Relaxed structures: Fe2CoAl

In Fe2CoAl, every Al atom was replaced by Si, Zn, Ga or In. Each began in the structure of Fe2CoAl, and the atoms and the lattice relaxed within its symmetry.

Fe2CoZn (P4/mmm), held on the lattice of Fe2CoAl, spin-polarized, relaxed in PBE:
{"group": "P4/mmm", "cell": {"a": 3.554, "c": 3.776}, "sites": [["Co", "1b", 0, 0, 0.5], ["Fe", "2f", 0, 0.5, 0], ["Zn", "1d", 0.5, 0.5, 0.5]]}
